Orthorhombic Zr4Co4NiPd from first principles

Zr4Co4NiPd was modelled from Zr2Co2Ni (Immm) by making a 1 + 1 superlattice of Ni and Pd (001) planes (on the ordered crystal's own axes).

Structure relaxed by r2SCAN in the program VASP. Also run on that structure: LDA (GPAW). Relaxed separately: PBEsol (VASP) and the machine-learned potential PET-OMat-S.

Computing times, on virtual CPUs of a shared Intel Xeon server
Method | k-points | One run
r2SCAN (VASP) | 8×7×4 | not given
r2SCAN (GPAW) | 8×7×4 | 10 min on 8 CPUs
PBEsol (VASP) | 8×7×4 | not given
LDA (GPAW) | 8×7×4 | 5.5 min on 4 CPUs
MGGAC (VASP) | 8×7×4 | not given
r2SCAN+rVV10 (VASP) | 8×7×4 | not given
PET-OMat-S | n/a | under 1 s on 1 CPU
One run is the wall time to compute the 10-atom cell from scratch, at fixed geometry with those k-points, plus any analysis of its bands, orbitals and charges, which differs between methods.

The properties listed below are for a state with no moment on Co or Ni. The density of states is a broadened average over interpolated bands, and can be 20% or more from the value at the Fermi level itself.

Property | Method and value
Formation energy (eV/atom) | r2SCAN gives −0.263, PBEsol gives −0.385, PET-OMat-S gives −0.369
Volume per atom (Å³) | r2SCAN gives 15.42, PBEsol gives 15.06, PET-OMat-S gives 15.63
Bulk modulus (GPa) | PET-OMat-S gives 153
Density of states within 0.4 eV of E_F (states/eV per atom) | r2SCAN gives 0.97, PBEsol gives 1.06, LDA gives 1.06

It has no band gap in r2SCAN, and the states at the Fermi level are mainly Co d and Zr d.

At 0 K, PET-OMat-S finds no imaginary vibration in a supercell of 40 atoms.

The crystal is orthorhombic (Pmmm). Its primitive cell in POSCAR format:
Zr4Co4NiPd
1.0
0 -4.0717 0
-5.1348 0 0
0 0 -7.3741
Co Pd Ni Zr
4 1 1 4
Direct
0 0.2914 0
0.5 0.7807 0.5
0 0.7086 0
0.5 0.2193 0.5
0.5 0 0
0 0.5 0.5
0 0 0.7085
0.5 0.5 0.217
0.5 0.5 0.783
0 0 0.2915